Relaxed structures: Ga2NP

Biaxial strain was applied to Ga2NP in the (100) plane. Positive strain is tensile. Indices refer to the conventional cell of the ordered crystal (Pm). The atoms and the rest of the lattice relaxed, so that the only stress is the imposed one.

Ga2NP (Pm), relaxed in PBEsol (VASP):
{"group": "Pm", "cell": {"a": 6.072, "b": 3.505, "c": 11.594, "beta": 90.18}, "sites": [["Ga", "1a", 0.3347, 0, 0.2764], ["Ga", "1a", 0.3614, 0, 0.7234], ["Ga", "1a", 0.6446, 0, 0.4869], ["Ga", "1a", 0.659, 0, 0.9752], ["Ga", "1b", 0.1693, 0.5, 0.9991], ["Ga", "1b", 0.1983, 0.5, 0.4973], ["Ga", "1b", 0.7963, 0.5, 0.7586], ["Ga", "1b", 0.8311, 0.5, 0.2753], ["N", "1a", 0.3445, 0, 0.5502], ["N", "1a", 0.6539, 0, 0.8048], ["N", "1a", 0.6645, 0, 0.3194], ["N", "1b", 0.174, 0.5, 0.3268], ["P", "1a", 0.3403, 0, 0.0771], ["P", "1b", 0.1695, 0.5, 0.8016], ["P", "1b", 0.8245, 0.5, 0.0668], ["P", "1b", 0.8344, 0.5, 0.5611]]}

Ga2NP (Pm), relaxed in r2SCAN (GPAW):
{"group": "Pm", "cell": {"a": 6.128, "b": 3.534, "c": 11.659, "beta": 90.15}, "sites": [["Ga", "1a", 0.3344, 0, 0.2762], ["Ga", "1a", 0.3619, 0, 0.724], ["Ga", "1a", 0.644, 0, 0.4869], ["Ga", "1a", 0.6591, 0, 0.977], ["Ga", "1b", 0.1696, 0.5, 0.9999], ["Ga", "1b", 0.1971, 0.5, 0.4971], ["Ga", "1b", 0.7979, 0.5, 0.7587], ["Ga", "1b", 0.8307, 0.5, 0.2741], ["N", "1a", 0.3428, 0, 0.5498], ["N", "1a", 0.6551, 0, 0.8049], ["N", "1a", 0.6647, 0, 0.3186], ["N", "1b", 0.1732, 0.5, 0.3263], ["P", "1a", 0.3399, 0, 0.0772], ["P", "1b", 0.1705, 0.5, 0.8017], ["P", "1b", 0.8255, 0.5, 0.0667], ["P", "1b", 0.8336, 0.5, 0.5608]]}

Ga2NP (Pm), -2% biaxial strain in the (100) plane, relaxed in PBEsol (VASP):
{"group": "Pm", "cell": {"a": 6.171, "b": 3.435, "c": 11.363, "beta": 90.27}, "sites": [["Ga", "1a", 0.332, 0, 0.277], ["Ga", "1a", 0.3627, 0, 0.725], ["Ga", "1a", 0.6433, 0, 0.4875], ["Ga", "1a", 0.6587, 0, 0.9766], ["Ga", "1b", 0.1682, 0.5, 0.9992], ["Ga", "1b", 0.1994, 0.5, 0.498], ["Ga", "1b", 0.7957, 0.5, 0.7583], ["Ga", "1b", 0.8269, 0.5, 0.2761], ["N", "1a", 0.348, 0, 0.5502], ["N", "1a", 0.6514, 0, 0.8044], ["N", "1a", 0.6608, 0, 0.318], ["N", "1b", 0.1724, 0.5, 0.3262], ["P", "1a", 0.3457, 0, 0.0763], ["P", "1b", 0.1641, 0.5, 0.8003], ["P", "1b", 0.831, 0.5, 0.0674], ["P", "1b", 0.8396, 0.5, 0.5595]]}

Ga2NP (Pm), -1% biaxial strain in the (100) plane, relaxed in PBEsol (VASP):
{"group": "Pm", "cell": {"a": 6.123, "b": 3.47, "c": 11.479, "beta": 90.2}, "sites": [["Ga", "1a", 0.3335, 0, 0.2764], ["Ga", "1a", 0.3622, 0, 0.7242], ["Ga", "1a", 0.644, 0, 0.4872], ["Ga", "1a", 0.6583, 0, 0.9761], ["Ga", "1b", 0.1683, 0.5, 0.9994], ["Ga", "1b", 0.1988, 0.5, 0.4976], ["Ga", "1b", 0.7963, 0.5, 0.7586], ["Ga", "1b", 0.8291, 0.5, 0.2753], ["N", "1a", 0.3462, 0, 0.5502], ["N", "1a", 0.6527, 0, 0.8047], ["N", "1a", 0.663, 0, 0.3187], ["N", "1b", 0.1734, 0.5, 0.3265], ["P", "1a", 0.3427, 0, 0.0766], ["P", "1b", 0.167, 0.5, 0.8012], ["P", "1b", 0.8276, 0.5, 0.0669], ["P", "1b", 0.8369, 0.5, 0.5604]]}

Ga2NP (Pm), +1% biaxial strain in the (100) plane, relaxed in PBEsol (VASP):
{"group": "Pm", "cell": {"a": 6.034, "b": 3.54, "c": 11.711, "beta": 90.15}, "sites": [["Ga", "1a", 0.336, 0, 0.2762], ["Ga", "1a", 0.361, 0, 0.7228], ["Ga", "1a", 0.6451, 0, 0.4867], ["Ga", "1a", 0.6588, 0, 0.9746], ["Ga", "1b", 0.1694, 0.5, 0.9991], ["Ga", "1b", 0.198, 0.5, 0.497], ["Ga", "1b", 0.7965, 0.5, 0.7586], ["Ga", "1b", 0.8327, 0.5, 0.2751], ["N", "1a", 0.3432, 0, 0.5503], ["N", "1a", 0.6549, 0, 0.8049], ["N", "1a", 0.6659, 0, 0.32], ["N", "1b", 0.175, 0.5, 0.3272], ["P", "1a", 0.338, 0, 0.0773], ["P", "1b", 0.1718, 0.5, 0.8022], ["P", "1b", 0.8216, 0.5, 0.0664], ["P", "1b", 0.8321, 0.5, 0.5616]]}

Ga2NP (Pm), +2% biaxial strain in the (100) plane, relaxed in PBEsol (VASP):
{"group": "Pm", "cell": {"a": 5.996, "b": 3.576, "c": 11.827, "beta": 90.12}, "sites": [["Ga", "1a", 0.3371, 0, 0.276], ["Ga", "1a", 0.3604, 0, 0.7223], ["Ga", "1a", 0.6454, 0, 0.4866], ["Ga", "1a", 0.6589, 0, 0.9739], ["Ga", "1b", 0.17, 0.5, 0.999], ["Ga", "1b", 0.1976, 0.5, 0.4967], ["Ga", "1b", 0.7966, 0.5, 0.7586], ["Ga", "1b", 0.8341, 0.5, 0.2752], ["N", "1a", 0.3418, 0, 0.5504], ["N", "1a", 0.6559, 0, 0.805], ["N", "1a", 0.6671, 0, 0.3207], ["N", "1b", 0.1759, 0.5, 0.3275], ["P", "1a", 0.3361, 0, 0.0775], ["P", "1b", 0.174, 0.5, 0.8026], ["P", "1b", 0.8191, 0.5, 0.0659], ["P", "1b", 0.8299, 0.5, 0.562]]}

Ga2NP (Pm), +2% biaxial strain in the (100) plane, relaxed in r2SCAN (GPAW):
{"group": "Pm", "cell": {"a": 6.044, "b": 3.605, "c": 11.891, "beta": 90.13}, "sites": [["Ga", "1a", 0.3367, 0, 0.2758], ["Ga", "1a", 0.3607, 0, 0.7228], ["Ga", "1a", 0.6448, 0, 0.4866], ["Ga", "1a", 0.6599, 0, 0.9755], ["Ga", "1b", 0.1709, 0.5, 0.9995], ["Ga", "1b", 0.1964, 0.5, 0.4965], ["Ga", "1b", 0.7978, 0.5, 0.7587], ["Ga", "1b", 0.8339, 0.5, 0.2743], ["N", "1a", 0.34, 0, 0.5501], ["N", "1a", 0.657, 0, 0.8051], ["N", "1a", 0.6673, 0, 0.32], ["N", "1b", 0.1752, 0.5, 0.3269], ["P", "1a", 0.3355, 0, 0.0776], ["P", "1b", 0.1748, 0.5, 0.8025], ["P", "1b", 0.8201, 0.5, 0.0661], ["P", "1b", 0.8291, 0.5, 0.5618]]}

Ga2NP (Pm), +2% biaxial strain in the (100) plane, other dimensions held, relaxed in PBEsol (VASP):
{"group": "Pm", "cell": {"a": 6.072, "b": 3.576, "c": 11.827, "beta": 90.19}, "sites": [["Ga", "1a", 0.3366, 0, 0.2759], ["Ga", "1a", 0.3612, 0, 0.7232], ["Ga", "1a", 0.6443, 0, 0.487], ["Ga", "1a", 0.6589, 0, 0.9744], ["Ga", "1b", 0.1695, 0.5, 0.9992], ["Ga", "1b", 0.1977, 0.5, 0.4968], ["Ga", "1b", 0.7974, 0.5, 0.7582], ["Ga", "1b", 0.8322, 0.5, 0.2754], ["N", "1a", 0.3432, 0, 0.5507], ["N", "1a", 0.6556, 0, 0.8049], ["N", "1a", 0.6652, 0, 0.3208], ["N", "1b", 0.1756, 0.5, 0.3275], ["P", "1a", 0.3375, 0, 0.0767], ["P", "1b", 0.1728, 0.5, 0.8023], ["P", "1b", 0.8214, 0.5, 0.0657], ["P", "1b", 0.8311, 0.5, 0.5613]]}
